Trigonal Nb3VSe8 from first principles

The starting structure is that of NbSe2 (P-6m2), with 1/4 of the Nb replaced by V in one ordered arrangement.

Method
The DFT code relaxed the cell in PBE+D3(BJ), with the DFT code's soft PAW datasets, plane waves to 420 eV, Gaussian smearing of 0.1 eV. That geometry also served for the hybrid HSE06.

Computing times, on virtual CPUs of a shared Intel Xeon (Granite Rapids) server
Method | k-points | One run
PBE+D3(BJ) | 11×11×1 | 3.4 min on 2 CPUs
HSE06 | 6×6×1 | 4.7 min on 8 CPUs
One run is the wall time to compute the 12-atom cell from scratch, at fixed geometry with those k-points, plus any analysis of its bands, orbitals and charges, which differs between methods.

The density of states is a broadened average over interpolated bands, and can be 20% or more from the value at the Fermi level itself. Bulk Nb3VSe8 was computed with parallel spins. At its relaxed geometry under PBE+D3(BJ), the lower of two antiparallel starts ends within 15 meV per magnetic atom, so the true order is left open. The k-mesh alone can make changes of about 3% in the density of states, so its trend here is hardly resolved.

Structure
The crystal is trigonal (P3m1). Its primitive cell in extended XYZ format, in Å:
12
Lattice="0 2.9438 1.6996 0 -2.9438 1.6996 24.3236 0 0" pbc="T T T"
V 6.023 0 0
Se 22.703 0.981 1.7
Se 16.605 -0.981 1.7
Se 7.59 -0.981 1.7
Se 1.753 0.981 1.7
Se 19.98 -0.981 1.7
Se 4.483 -0.981 1.7
Se 10.402 0 0
Se 13.781 0 0
Nb 0.066 0 0
Nb 12.091 0.981 1.7
Nb 18.301 0 0

Properties
Formation energy (eV/atom): PBE+D3(BJ) gives −0.814
Spin moment per atom (μB): PBE+D3(BJ) gives 0.09, HSE06 gives 0.33
Volume per atom (Å³): PBE+D3(BJ) gives 20.28
Density of states within 0.4 eV of E_F (states/eV per atom): PBE+D3(BJ) gives 0.65

It has no band gap in PBE+D3(BJ), and the states at the Fermi level are mainly Nb d and Se p. r2SCAN+D3(BJ) in a DFT program has no result, as it didn't converge within the allowed steps.